Relaxed structures: Ti4Ni4GeSi3

The amount of Sc in Ti4Ni4GeSi3 was varied, by putting it in place of one Ti atom (next to 1 Ge, 6 Ni and 4 Si) in cells of 24 and 12 atoms. In each cell the atoms and the lattice relaxed.

Ti4Ni4GeSi3 (Pm), relaxed in revTPSS (VASP):
{"group": "Pm", "cell": {"a": 6.113, "b": 3.642, "c": 6.991, "beta": 90.27}, "sites": [["Ge", "1b", 0.7381, 0.5, 0.8761], ["Ni", "1a", 0.141, 0, 0.4399], ["Ni", "1a", 0.6361, 0, 0.0664], ["Ni", "1b", 0.3532, 0.5, 0.9408], ["Ni", "1b", 0.8636, 0.5, 0.5536], ["Si", "1a", 0.2643, 0, 0.1231], ["Si", "1a", 0.7654, 0, 0.3789], ["Si", "1b", 0.2348, 0.5, 0.6211], ["Ti", "1a", 0.028, 0, 0.8165], ["Ti", "1a", 0.5213, 0, 0.6802], ["Ti", "1b", 0.4764, 0.5, 0.3192], ["Ti", "1b", 0.9779, 0.5, 0.1842]]}

Sc substituting for Ti (next to 1 Ge, 6 Ni and 4 Si) in Ti4Ni4GeSi3 (Pm), 12.5% Sc, relaxed in PBEsol (VASP):
24
Lattice="-6.1536 -3.6663 0.0091 6.1536 -3.6663 -0.0091 -0.0425 3.6663 7.011" pbc="T T T"
Ni -2.223 -3.663 0.476
Ni 3.931 -3.67 0.466
Si 1.659 -3.705 0.837
Si -4.495 -3.627 0.846
Ti -0.13 -5.499 1.291
Sc -0.141 -1.833 1.301
Ti 2.93 -1.833 2.22
Ti -3.238 -1.833 2.268
Si -1.479 -3.686 2.696
Si -1.479 0.02 2.696
Ni 0.857 -3.698 3.078
Ni 0.857 0.032 3.078
Ni -0.892 -1.833 3.9
Ni 5.298 -1.833 3.868
Si 1.407 -1.833 4.317
Si -4.74 -1.833 4.392
Ti -2.994 -0.003 4.787
Ti 3.16 0.003 4.778
Ti 0.129 -3.643 5.704
Ti 0.129 -0.024 5.704
Ge -1.661 1.833 6.099
Ge -1.665 -1.833 6.16
Ni 2.148 -1.833 6.559
Ni 2.122 1.833 6.611

Sc substituting for Ti (next to 1 Ge, 6 Ni and 4 Si) in Ti4Ni4GeSi3 (Pm), 12.5% Sc, relaxed in revTPSS (VASP):
24
Lattice="-6.1492 -3.664 0.0102 6.1492 -3.664 -0.0102 -0.0437 3.664 7.0159" pbc="T T T"
Ni -2.224 -3.66 0.475
Ni 3.926 -3.668 0.464
Si 1.658 -3.703 0.84
Si -4.491 -3.625 0.85
Ti -0.132 -5.496 1.292
Sc -0.142 -1.832 1.301
Ti 2.925 -1.832 2.222
Ti -3.238 -1.832 2.273
Si -1.478 -3.685 2.696
Si -1.478 0.021 2.696
Ni 0.854 -3.696 3.081
Ni 0.854 0.032 3.081
Ni -0.89 -1.832 3.903
Ni 5.296 -1.832 3.87
Si 1.405 -1.832 4.322
Si -4.738 -1.832 4.397
Ti -2.992 -0.004 4.788
Ti 3.157 0.004 4.778
Ti 0.13 -3.64 5.709
Ti 0.13 -0.024 5.709
Ge -1.66 1.832 6.101
Ge -1.667 -1.832 6.163
Ni 2.148 -1.832 6.565
Ni 2.121 1.832 6.616

Sc substituting for Ti (next to 1 Ge, 6 Ni and 4 Si) in Ti4Ni4GeSi3 (Pm), 12.5% Sc, relaxed in LDA (CP2K):
24
Lattice="-6.094 -3.6221 0.0087 6.094 -3.6221 -0.0087 -0.0417 3.6221 6.9267" pbc="T T T"
Ni -2.209 -3.618 0.466
Ni 3.885 -3.626 0.457
Si 1.638 -3.66 0.823
Si -4.456 -3.585 0.831
Ti -0.13 -5.433 1.277
Sc -0.14 -1.811 1.289
Ti -3.207 -1.811 2.237
Ti 2.901 -1.811 2.19
Si -1.468 -3.642 2.665
Si -1.468 0.02 2.665
Ni 0.843 -3.653 3.041
Ni 0.843 0.031 3.041
Ni 5.252 -1.811 3.823
Ni -0.878 -1.811 3.853
Si -4.69 -1.811 4.335
Si 1.397 -1.811 4.262
Ti -2.962 -0.004 4.735
Ti 3.132 0.004 4.726
Ti 0.126 -3.599 5.635
Ti 0.126 -0.023 5.635
Ge -1.64 1.811 6.031
Ge -1.645 -1.811 6.091
Ni 2.137 -1.811 6.482
Ni 2.109 1.811 6.533

Sc substituting for Ti (next to 1 Ge, 6 Ni and 4 Si) in Ti4Ni4GeSi3 (Pm), 25% Sc, relaxed in PBEsol (VASP):
12
Lattice="0 3.6906 0 -6.1862 0 0.0175 -0.0522 0 7.0351" pbc="T T T"
Ni -2.215 0 0.488
Si -4.479 0 0.83
Sc -0.136 1.845 1.311
Ti -3.248 1.845 2.262
Si -1.509 0 2.745
Ni -5.32 0 3.104
Ni -0.891 1.845 3.911
Si -4.78 1.845 4.377
Ti -3.036 0 4.824
Ti -6.072 0 5.713
Ge -1.695 1.845 6.137
Ni -4.049 1.845 6.614

Sc substituting for Ti (next to 1 Ge, 6 Ni and 4 Si) in Ti4Ni4GeSi3 (Pm), 25% Sc, relaxed in revTPSS (VASP):
12
Lattice="0 3.6893 0 -6.1831 0 0.019 -0.0539 0 7.0411" pbc="T T T"
Ni -2.216 0 0.487
Si -4.476 0 0.834
Sc -0.138 1.845 1.311
Ti -3.249 1.845 2.267
Si -1.509 0 2.747
Ni -5.319 0 3.11
Ni -0.889 1.845 3.914
Si -4.779 1.845 4.384
Ti -3.036 0 4.826
Ti -6.068 0 5.72
Ge -1.696 1.845 6.14
Ni -4.046 1.845 6.622

Sc substituting for Ti (next to 1 Ge, 6 Ni and 4 Si) in Ti4Ni4GeSi3 (Pm), 25% Sc, relaxed in LDA (CP2K):
12
Lattice="0 3.6445 0 -6.1281 0 0.0172 -0.0516 0 6.9478" pbc="T T T"
Ni -2.205 0 0.475
Si -4.444 0 0.817
Sc -0.135 1.822 1.297
Ti -3.218 1.822 2.231
Si -1.498 0 2.71
Ni -5.279 0 3.065
Ni -0.876 1.822 3.862
Si -4.731 1.822 4.32
Ti -3.004 0 4.767
Ti -6.016 0 5.645
Ge -1.673 1.822 6.065
Ni -3.999 1.822 6.534
